Relaxed structures: BaAlBO3F2

In BaAlBO3F2, every Al atom was replaced by Sc, Ga or In. Each began in the structure of BaAlBO3F2, and the atoms and the lattice relaxed within its symmetry.

BaAlBO3F2 (P-62c), relaxed in PBEsol:
{"group": "P-62c", "cell": {"a": 4.871, "c": 9.299}, "sites": [["Al", "2c", "1/3", "2/3", 0.25], ["B", "2d", "1/3", "2/3", 0.75], ["Ba", "2a", 0, 0, 0], ["F", "4f", "1/3", "2/3", 0.0522], ["O", "6h", 0.0567, 0.3783, 0.75]]}

BaGaBO3F2 (P-62c), relaxed in PBEsol:
{"group": "P-62c", "cell": {"a": 4.878, "c": 9.504}, "sites": [["B", "2d", "1/3", "2/3", 0.75], ["Ba", "2a", 0, 0, 0], ["F", "4f", "1/3", "2/3", 0.0437], ["Ga", "2c", "1/3", "2/3", 0.25], ["O", "6h", 0.066, 0.3715, 0.75]]}

BaGaBO3F2 (P-62c), held on the lattice of BaAlBO3F2, relaxed in PBEsol:
{"group": "P-62c", "cell": {"a": 4.871, "c": 9.299}, "sites": [["B", "2d", "1/3", "2/3", 0.75], ["Ba", "2a", 0, 0, 0], ["F", "4f", "1/3", "2/3", 0.0402], ["Ga", "2c", "1/3", "2/3", 0.25], ["O", "6h", 0.0661, 0.371, 0.75]]}
